Relaxed structures: O

Hydrostatic pressure was applied to O. The atoms and the lattice relaxed at each pressure.

O (C2/m), spin-polarized, relaxed in rev-vdW-DF2 (VASP):
{"group": "C2/m", "cell": {"a": 5.864, "b": 3.359, "c": 4.259, "beta": 123.05}, "sites": [["O", "4i", 0.0184, 0, 0.1572]]}

O (C2/m), spin-polarized, relaxed in BLYP+D3 (SIESTA):
{"group": "C2/m", "cell": {"a": 5.618, "b": 3.234, "c": 4.176, "beta": 120.76}, "sites": [["O", "4i", 0.0217, 0, 0.1629]]}

O (C2/m), at 1.5 GPa, spin-polarized, relaxed in rev-vdW-DF2 (VASP):
{"group": "C2/m", "cell": {"a": 5.509, "b": 3.145, "c": 4.076, "beta": 122.88}, "sites": [["O", "4i", 0.0215, 0, 0.1652]]}

O (C2/m), at 1.5 GPa, spin-polarized, relaxed in BLYP+D3 (SIESTA):
{"group": "C2/m", "cell": {"a": 5.422, "b": 3.105, "c": 4.073, "beta": 121.29}, "sites": [["O", "4i", 0.0256, 0, 0.1686]]}

O (C2/m), at 3 GPa, spin-polarized, relaxed in rev-vdW-DF2 (VASP):
{"group": "C2/m", "cell": {"a": 5.315, "b": 3.044, "c": 3.992, "beta": 122.77}, "sites": [["O", "4i", 0.0235, 0, 0.1691]]}

O (C2/m), at 3 GPa, spin-polarized, relaxed in BLYP+D3 (SIESTA):
{"group": "C2/m", "cell": {"a": 5.31, "b": 3.033, "c": 4.006, "beta": 121.43}, "sites": [["O", "4i", 0.0274, 0, 0.1719]]}

O (C2/m), at 4.5 GPa, spin-polarized, relaxed in rev-vdW-DF2 (VASP):
{"group": "C2/m", "cell": {"a": 5.198, "b": 2.976, "c": 3.93, "beta": 122.75}, "sites": [["O", "4i", 0.024, 0, 0.1716]]}

O (C2/m), at 4.5 GPa, spin-polarized, relaxed in BLYP+D3 (SIESTA):
{"group": "C2/m", "cell": {"a": 5.226, "b": 2.981, "c": 3.957, "beta": 121.56}, "sites": [["O", "4i", 0.0285, 0, 0.1742]]}

O (C2/m), at 6 GPa, spin-polarized, relaxed in HSE06+D3 (VASP) (doubtful: two programs disagree under rVV10):
{"group": "C2/m", "cell": {"a": 5.178, "b": 2.974, "c": 3.88, "beta": 122.47}, "sites": [["O", "4i", 0.0254, 0, 0.171]]}

O (C2/m), at 6 GPa, spin-polarized, relaxed in rVV10 (our DFT code) (doubtful: two programs disagree under rVV10):
{"group": "C2/m", "cell": {"a": 5.115, "b": 2.926, "c": 3.874, "beta": 122.8}, "sites": [["O", "4i", 0.0239, 0, 0.1729]]}

O (C2/m), at 6 GPa, spin-polarized, relaxed in r2SCAN+D3(BJ) (our DFT code) (doubtful: two programs disagree under rVV10):
{"group": "C2/m", "cell": {"a": 5.063, "b": 2.914, "c": 3.874, "beta": 122.21}, "sites": [["O", "4i", 0.0253, 0, 0.1703]]}

O (C2/m), at 6 GPa, spin-polarized, relaxed in rev-vdW-DF2 (VASP):
{"group": "C2/m", "cell": {"a": 5.122, "b": 2.923, "c": 3.883, "beta": 122.83}, "sites": [["O", "4i", 0.0242, 0, 0.1736]]}

O (C2/m), at 6 GPa, spin-polarized, relaxed in BLYP+D3 (SIESTA):
{"group": "C2/m", "cell": {"a": 5.153, "b": 2.941, "c": 3.917, "beta": 121.6}, "sites": [["O", "4i", 0.0297, 0, 0.1762]]}
